Relaxed structures: ZnIn2SnO6

A uniaxial stress strained ZnIn2SnO6 along [0001]. Positive strain is tensile. The atoms and the rest of the lattice relaxed, so that the only stress is the imposed one.

ZnIn2SnO6 (R3), relaxed in r2SCAN+rVV10 (our DFT code):
{"group": "R3", "cell": {"a": 5.387, "c": 14.248}, "sites": [["In", "3a", 0, 0, 0.2748], ["In", "3a", 0, 0, 0.7781], ["O", "9b", 0.0406, 0.3538, 0.5524], ["O", "9b", 0.0455, 0.6794, 0.0542], ["Sn", "3a", 0, 0, 0.487], ["Zn", "3a", 0, 0, 0.9981]]}

ZnIn2SnO6 (R3), relaxed in PBEsol+D3 (SIESTA):
{"group": "R3", "cell": {"a": 5.437, "c": 14.186}, "sites": [["In", "3a", 0, 0, 0.2251], ["In", "3a", 0, 0, 0.7272], ["O", "9b", 0.0152, 0.7136, 0.6129], ["O", "9b", 0.0203, 0.3067, 0.1128], ["Sn", "3a", 0, 0, 0.5111], ["Zn", "3a", 0, 0, 0.0018]]}

ZnIn2SnO6 (R3), -2.4% uniaxial strain along [0001], relaxed in r2SCAN (our DFT code):
{"group": "R3", "cell": {"a": 5.429, "c": 13.983}, "sites": [["In", "3a", 0, 0, 0.2731], ["In", "3a", 0, 0, 0.7771], ["O", "9b", 0.0408, 0.3537, 0.5527], ["O", "9b", 0.0457, 0.6792, 0.0542], ["Sn", "3a", 0, 0, 0.4878], ["Zn", "3a", 0, 0, 0.9991]]}

ZnIn2SnO6 (R3), -2.4% uniaxial strain along [0001], relaxed in PBEsol (our DFT code):
{"group": "R3", "cell": {"a": 5.436, "c": 13.956}, "sites": [["In", "3a", 0, 0, 0.2726], ["In", "3a", 0, 0, 0.7765], ["O", "9b", 0.0424, 0.3557, 0.5531], ["O", "9b", 0.0456, 0.6796, 0.0539], ["Sn", "3a", 0, 0, 0.4882], ["Zn", "3a", 0, 0, 0.9993]]}

ZnIn2SnO6 (R3), -2.4% uniaxial strain along [0001], relaxed in r2SCAN+rVV10 (our DFT code):
{"group": "R3", "cell": {"a": 5.419, "c": 13.905}, "sites": [["In", "3a", 0, 0, 0.2236], ["In", "3a", 0, 0, 0.7274], ["O", "9b", 0.0131, 0.7127, 0.6125], ["O", "9b", 0.0208, 0.3123, 0.1136], ["Sn", "3a", 0, 0, 0.5119], ["Zn", "3a", 0, 0, 0.0012]]}

ZnIn2SnO6 (R3), -2.4% uniaxial strain along [0001], relaxed in PBEsol+D3 (SIESTA):
{"group": "R3", "cell": {"a": 5.47, "c": 13.845}, "sites": [["In", "3a", 0, 0, 0.2705], ["In", "3a", 0, 0, 0.7734], ["O", "9b", 0.0472, 0.6821, 0.0537], ["O", "9b", 0.0476, 0.3602, 0.5545], ["Sn", "3a", 0, 0, 0.49], ["Zn", "3a", 0, 0, 0.9992]]}

ZnIn2SnO6 (R3), -1.2% uniaxial strain along [0001], relaxed in r2SCAN (our DFT code):
{"group": "R3", "cell": {"a": 5.414, "c": 14.155}, "sites": [["In", "3a", 0, 0, 0.222], ["In", "3a", 0, 0, 0.7258], ["O", "9b", 0.0123, 0.7121, 0.6125], ["O", "9b", 0.02, 0.3735, 0.781], ["Sn", "3a", 0, 0, 0.5128], ["Zn", "3a", 0, 0, 0.0012]]}

ZnIn2SnO6 (R3), -1.2% uniaxial strain along [0001], relaxed in PBEsol (our DFT code):
{"group": "R3", "cell": {"a": 5.42, "c": 14.128}, "sites": [["In", "3a", 0, 0, 0.2227], ["In", "3a", 0, 0, 0.7262], ["O", "9b", 0.0128, 0.7121, 0.6128], ["O", "9b", 0.0198, 0.3113, 0.1139], ["Sn", "3a", 0, 0, 0.5124], ["Zn", "3a", 0, 0, 0.0011]]}

ZnIn2SnO6 (R3), -1.2% uniaxial strain along [0001], relaxed in r2SCAN+rVV10 (our DFT code):
{"group": "R3", "cell": {"a": 5.403, "c": 14.076}, "sites": [["In", "3a", 0, 0, 0.2227], ["In", "3a", 0, 0, 0.7262], ["O", "9b", 0.013, 0.7124, 0.6125], ["O", "9b", 0.0205, 0.3126, 0.114], ["Sn", "3a", 0, 0, 0.5125], ["Zn", "3a", 0, 0, 0.0016]]}

ZnIn2SnO6 (R3), -1.2% uniaxial strain along [0001], relaxed in PBEsol+D3 (SIESTA):
{"group": "R3", "cell": {"a": 5.453, "c": 14.015}, "sites": [["In", "3a", 0, 0, 0.2259], ["In", "3a", 0, 0, 0.7283], ["O", "9b", 0.0154, 0.7138, 0.613], ["O", "9b", 0.0205, 0.3065, 0.1124], ["Sn", "3a", 0, 0, 0.5105], ["Zn", "3a", 0, 0, 0.0014]]}

ZnIn2SnO6 (R3), +1.2% uniaxial strain along [0001], relaxed in r2SCAN (our DFT code):
{"group": "R3", "cell": {"a": 5.383, "c": 14.499}, "sites": [["In", "3a", 0, 0, 0.2203], ["In", "3a", 0, 0, 0.7238], ["O", "9b", 0.0116, 0.7115, 0.6125], ["O", "9b", 0.0193, 0.3721, 0.7818], ["Sn", "3a", 0, 0, 0.5139], ["Zn", "3a", 0, 0, 0.0014]]}

ZnIn2SnO6 (R3), +1.2% uniaxial strain along [0001], relaxed in PBEsol (our DFT code):
{"group": "R3", "cell": {"a": 5.388, "c": 14.471}, "sites": [["In", "3a", 0, 0, 0.2758], ["In", "3a", 0, 0, 0.779], ["O", "9b", 0.0407, 0.3548, 0.5521], ["O", "9b", 0.0449, 0.679, 0.0539], ["Sn", "3a", 0, 0, 0.4865], ["Zn", "3a", 0, 0, 0.9984]]}

ZnIn2SnO6 (R3), +1.2% uniaxial strain along [0001], relaxed in r2SCAN+rVV10 (our DFT code):
{"group": "R3", "cell": {"a": 5.372, "c": 14.418}, "sites": [["In", "3a", 0, 0, 0.221], ["In", "3a", 0, 0, 0.7242], ["O", "9b", 0.0125, 0.7118, 0.6124], ["O", "9b", 0.0198, 0.3133, 0.1147], ["Sn", "3a", 0, 0, 0.5136], ["Zn", "3a", 0, 0, 0.0021]]}

ZnIn2SnO6 (R3), +1.2% uniaxial strain along [0001], relaxed in PBEsol+D3 (SIESTA):
{"group": "R3", "cell": {"a": 5.422, "c": 14.355}, "sites": [["In", "3a", 0, 0, 0.2243], ["In", "3a", 0, 0, 0.7262], ["O", "9b", 0.0151, 0.7135, 0.6129], ["O", "9b", 0.0201, 0.3069, 0.1131], ["Sn", "3a", 0, 0, 0.5116], ["Zn", "3a", 0, 0, 0.0022]]}

ZnIn2SnO6 (R3), +2.4% uniaxial strain along [0001], relaxed in r2SCAN (our DFT code):
{"group": "R3", "cell": {"a": 5.369, "c": 14.671}, "sites": [["In", "3a", 0, 0, 0.277], ["In", "3a", 0, 0, 0.7806], ["O", "9b", 0.0378, 0.3522, 0.5511], ["O", "9b", 0.0444, 0.6779, 0.0542], ["Sn", "3a", 0, 0, 0.4856], ["Zn", "3a", 0, 0, 0.9987]]}

ZnIn2SnO6 (R3), +2.4% uniaxial strain along [0001], relaxed in PBEsol (our DFT code):
{"group": "R3", "cell": {"a": 5.374, "c": 14.642}, "sites": [["In", "3a", 0, 0, 0.2767], ["In", "3a", 0, 0, 0.7798], ["O", "9b", 0.0399, 0.3544, 0.5517], ["O", "9b", 0.0446, 0.6787, 0.0539], ["Sn", "3a", 0, 0, 0.486], ["Zn", "3a", 0, 0, 0.9983]]}

ZnIn2SnO6 (R3), +2.4% uniaxial strain along [0001], relaxed in r2SCAN+rVV10 (our DFT code):
{"group": "R3", "cell": {"a": 5.357, "c": 14.589}, "sites": [["In", "3a", 0, 0, 0.2202], ["In", "3a", 0, 0, 0.7232], ["O", "9b", 0.0122, 0.7115, 0.6124], ["O", "9b", 0.0194, 0.3136, 0.1151], ["Sn", "3a", 0, 0, 0.5141], ["Zn", "3a", 0, 0, 0.0023]]}

ZnIn2SnO6 (R3), +2.4% uniaxial strain along [0001], relaxed in PBEsol+D3 (SIESTA):
{"group": "R3", "cell": {"a": 5.407, "c": 14.526}, "sites": [["In", "3a", 0, 0, 0.2235], ["In", "3a", 0, 0, 0.7252], ["O", "9b", 0.0149, 0.7133, 0.6129], ["O", "9b", 0.0199, 0.3071, 0.1134], ["Sn", "3a", 0, 0, 0.5121], ["Zn", "3a", 0, 0, 0.0024]]}

ZnIn2SnO6 (R3), +2.4% uniaxial strain along [0001], other dimensions held, relaxed in r2SCAN (our DFT code):
{"group": "R3", "cell": {"a": 5.398, "c": 14.671}, "sites": [["In", "3a", 0, 0, 0.2767], ["In", "3a", 0, 0, 0.7809], ["O", "9b", 0.0369, 0.3515, 0.5507], ["O", "9b", 0.0443, 0.6771, 0.0541], ["Sn", "3a", 0, 0, 0.4855], ["Zn", "3a", 0, 0, 0.0002]]}

ZnIn2SnO6 (R3), +2.4% uniaxial strain along [0001], other dimensions held, relaxed in PBEsol (our DFT code):
{"group": "R3", "cell": {"a": 5.404, "c": 14.642}, "sites": [["In", "3a", 0, 0, 0.2198], ["In", "3a", 0, 0, 0.7236], ["O", "9b", 0.0112, 0.7111, 0.6128], ["O", "9b", 0.0186, 0.3129, 0.1153], ["Sn", "3a", 0, 0, 0.514], ["Zn", "3a", 0, 0, 0.0004]]}

ZnIn2SnO6 (R3), +2.4% uniaxial strain along [0001], other dimensions held, relaxed in r2SCAN+rVV10 (our DFT code):
{"group": "R3", "cell": {"a": 5.388, "c": 14.589}, "sites": [["In", "3a", 0, 0, 0.2765], ["In", "3a", 0, 0, 0.7801], ["O", "9b", 0.0383, 0.3524, 0.5513], ["O", "9b", 0.0447, 0.678, 0.0542], ["Sn", "3a", 0, 0, 0.4859], ["Zn", "3a", 0, 0, 0.999]]}

ZnIn2SnO6 (R3), +2.4% uniaxial strain along [0001], other dimensions held, relaxed in PBEsol+D3 (SIESTA):
{"group": "R3", "cell": {"a": 5.437, "c": 14.526}, "sites": [["In", "3a", 0, 0, 0.2233], ["In", "3a", 0, 0, 0.7254], ["O", "9b", 0.0144, 0.7132, 0.613], ["O", "9b", 0.0197, 0.3076, 0.1137], ["Sn", "3a", 0, 0, 0.5121], ["Zn", "3a", 0, 0, 0.0017]]}
